Crystal record: Pt2Ta2SSe7 (P3m1)

This crystal was built from Hf2Ta2SSe7 (P3m1; itself made from HfSe2 by substitution) by replacing Hf by Pt.

How was it computed?
Structure relaxed by r2SCAN+D3(BJ) in the program VASP. Also run on that structure: the hybrid HSE06+D3(BJ) (VASP). Relaxed separately: rev-vdW-DF2 (VASP).

Computing times, on virtual CPUs of a shared Intel Xeon server
Method | k-points | One run
r2SCAN+D3(BJ) (VASP) | 11×11×2 | not given
r2SCAN+D3(BJ) (GPAW) | 11×11×2 | 4 min on 8 CPUs
rev-vdW-DF2 (VASP) | 11×11×2 | not given
OFR2 (VASP) | 11×11×2 | not given
HSE06+D3(BJ) (VASP) | 10×10×2 | not given
One run is the wall time to compute the 12-atom cell from scratch, at fixed geometry with those k-points, plus any analysis of its bands, orbitals and charges, which differs between methods. HSE06+D3(BJ) (VASP) takes its exact exchange from every second k-point along each axis.

The formation energy's elemental references include the S8 molecule. HSE06+D3(BJ) tends to make a metal's bands too wide and its moments too large, so a GGA is often nearer to measurement. The density of states is a broadened average over interpolated bands, and can be 20% or more from the value at the Fermi level itself.

Where are the atoms?
data_Pt2Ta2SSe7
_symmetry_space_group_name_H-M 'P3m1'
_symmetry_Int_Tables_number 156
_cell_length_a 3.589
_cell_length_b 3.589
_cell_length_c 23.601
_cell_angle_alpha 90
_cell_angle_beta 90
_cell_angle_gamma 120
loop_
_atom_site_label
_atom_site_fract_x
_atom_site_fract_y
_atom_site_fract_z
S1 0 0 0.9403
Se1 0 0 0.1953
Se2 0.6667 0.3333 0.0676
Se3 0 0 0.4375
Se4 0.6667 0.3333 0.3119
Se5 0 0 0.6808
Se6 0.6667 0.3333 0.5541
Se7 0.6667 0.3333 0.8154
Pt1 0.3333 0.6667 0.2537
Pt2 0.3333 0.6667 0.4958
Ta1 0.3333 0.6667 0.9996
Ta2 0.3333 0.6667 0.7481

What does the calculation predict?
Formation energy (eV/atom): r2SCAN+D3(BJ) gives −0.684, rev-vdW-DF2 gives −0.586
Volume per atom (Å³): r2SCAN+D3(BJ) gives 21.94, rev-vdW-DF2 gives 21.85
Density of states within 0.4 eV of E_F (states/eV per atom): r2SCAN+D3(BJ) gives 0.32, HSE06+D3(BJ) gives 0.25, rev-vdW-DF2 gives 0.37

It has no band gap in r2SCAN+D3(BJ), and the states at the Fermi level are mainly Ta d. It has none in HSE06+D3(BJ) either.